Relaxed structures: Mg6ZnS7

A uniaxial stress strained Mg6ZnS7 along [0001]. Positive strain is tensile. Indices refer to the conventional cell of the ordered crystal (R-3m). On the cubic axes of the simpler crystal in which Mg and Zn aren't told apart, [0001] is of the type <111>. The atoms and the rest of the lattice relaxed, so that the only stress is the imposed one.

Mg6ZnS7 (R-3m), -2% uniaxial strain along [0001], relaxed in PBEsol (VASP):
{"group": "R-3m", "cell": {"a": 3.664, "c": 61.22}, "sites": [["Mg", "6c", 0, 0, 0.1427], ["Mg", "6c", 0, 0, 0.2865], ["Mg", "6c", 0, 0, 0.4281], ["S", "3b", 0, 0, 0.5], ["S", "6c", 0, 0, 0.0708], ["S", "6c", 0, 0, 0.2146], ["S", "6c", 0, 0, 0.3559], ["Zn", "3a", 0, 0, 0]]}

Mg6ZnS7 (R-3m), -1% uniaxial strain along [0001], relaxed in PBEsol (VASP):
{"group": "R-3m", "cell": {"a": 3.655, "c": 61.845}, "sites": [["Mg", "6c", 0, 0, 0.1427], ["Mg", "6c", 0, 0, 0.2865], ["Mg", "6c", 0, 0, 0.4281], ["S", "3b", 0, 0, 0.5], ["S", "6c", 0, 0, 0.0708], ["S", "6c", 0, 0, 0.2146], ["S", "6c", 0, 0, 0.3559], ["Zn", "3a", 0, 0, 0]]}

Mg6ZnS7 (R-3m), +1% uniaxial strain along [0001], relaxed in PBEsol (VASP):
{"group": "R-3m", "cell": {"a": 3.639, "c": 63.094}, "sites": [["Mg", "6c", 0, 0, 0.1427], ["Mg", "6c", 0, 0, 0.2865], ["Mg", "6c", 0, 0, 0.4281], ["S", "3b", 0, 0, 0.5], ["S", "6c", 0, 0, 0.0708], ["S", "6c", 0, 0, 0.2146], ["S", "6c", 0, 0, 0.3559], ["Zn", "3a", 0, 0, 0]]}

Mg6ZnS7 (R-3m), +2% uniaxial strain along [0001], relaxed in PBEsol (VASP):
{"group": "R-3m", "cell": {"a": 3.631, "c": 63.719}, "sites": [["Mg", "6c", 0, 0, 0.1427], ["Mg", "6c", 0, 0, 0.2865], ["Mg", "6c", 0, 0, 0.4281], ["S", "3b", 0, 0, 0.5], ["S", "6c", 0, 0, 0.0708], ["S", "6c", 0, 0, 0.2146], ["S", "6c", 0, 0, 0.3559], ["Zn", "3a", 0, 0, 0]]}

Mg6ZnS7 (R-3m), +2% uniaxial strain along [0001], other dimensions held, relaxed in PBEsol (VASP):
{"group": "R-3m", "cell": {"a": 3.647, "c": 63.719}, "sites": [["Mg", "6c", 0, 0, 0.1427], ["Mg", "6c", 0, 0, 0.2865], ["Mg", "6c", 0, 0, 0.4281], ["S", "3b", 0, 0, 0.5], ["S", "6c", 0, 0, 0.0708], ["S", "6c", 0, 0, 0.2146], ["S", "6c", 0, 0, 0.3559], ["Zn", "3a", 0, 0, 0]]}
